Crystal record: Cu2Ag3 (Immm)

Cu2Ag3 was modelled from Au2Ag3 (Immm) by replacing Au by Cu.

We optimised the atoms and lattice with plane-wave r2SCAN, keeping the symmetry. For comparison we relaxed it with the hybrid HSE06, PBEsol and the machine-learned potential SevenNet-l3i5.

Computing times, on virtual CPUs of a shared AMD EPYC server
Method | k-points | One run
r2SCAN | 14×14×14 | 2.7 min on 1 CPU
PBEsol | 14×14×14 | 1.7 min on 1 CPU
HSE06 | 11×11×11 | 32 s on 16 CPUs
SevenNet-l3i5 | n/a | under 1 s on 1 CPU
One run is the wall time to compute the 5-atom cell from scratch, at fixed geometry with those k-points, plus any analysis of its bands, orbitals and charges, which differs between methods.

HSE06 tends to make a metal's bands too wide and its moments too large, so a GGA is often nearer to measurement. The density of states is a broadened average over interpolated bands, and can be 20% or more from the value at the Fermi level itself.

The crystal is orthorhombic (Immm). Its primitive cell in JSON:
{"lattice_angstrom": [[-2.843, 0.0, 0.0], [0.0, 3.6578, 0.0], [1.4215, -1.8289, -7.217]], "species": ["Ag", "Ag", "Ag", "Cu", "Cu"], "fractional": [[0.0, 0.0, 0.0], [0.8061, 0.8061, 0.6123], [0.1939, 0.1939, 0.3877], [0.5958, 0.5958, 0.1915], [0.4042, 0.4042, 0.8085]]}

At 0 K, r2SCAN finds no imaginary vibration at the zone centre, though SevenNet-l3i5 finds a vibration that is very soft or unstable. In r2SCAN it is unstable against its elements.

Property | r2SCAN | HSE06 | PBEsol | SevenNet-l3i5
Formation energy (eV/atom) | 0.111 | 0.073 | 0.093 | 0.089
Volume per atom (Å³) | 15.01 | 15.52 | 14.60 | 15.63
Bulk modulus (GPa) | n/a | n/a | 133 | 109
Density of states at E_F (states/eV per atom) | 0.25 | 0.21 | 0.26 | n/a
Shear modulus (GPa) | n/a | n/a | 34 | 27
Debye temperature from elasticity (K) | n/a | n/a | 249 | 227

It has no band gap in r2SCAN. It has none in HSE06 either.

A sample of this composition has been made, with a cell that fits Fm-3m (Klement, 1962).